Relaxed structures: Li3Sb

Hydrostatic pressure was applied to Li3Sb. The atoms and the lattice relaxed at each pressure.

Li3Sb (P63/mmc), at 1.5 GPa, relaxed in PBEsol (VASP):
{"group": "P6_3/mmc", "cell": {"a": 4.576, "c": 8.117}, "sites": [["Li", "2b", 0, 0, 0.25], ["Li", "4f", "1/3", "2/3", 0.588], ["Sb", "2c", "1/3", "2/3", 0.25]]}

Li3Sb (P63/mmc), at 3 GPa, relaxed in PBEsol (VASP):
{"group": "P6_3/mmc", "cell": {"a": 4.52, "c": 7.997}, "sites": [["Li", "2b", 0, 0, 0.25], ["Li", "4f", "1/3", "2/3", 0.5884], ["Sb", "2c", "1/3", "2/3", 0.25]]}

Li3Sb (P63/mmc), at 4.5 GPa, relaxed in PBEsol (VASP):
{"group": "P6_3/mmc", "cell": {"a": 4.471, "c": 7.893}, "sites": [["Li", "2b", 0, 0, 0.25], ["Li", "4f", "1/3", "2/3", 0.5887], ["Sb", "2c", "1/3", "2/3", 0.25]]}
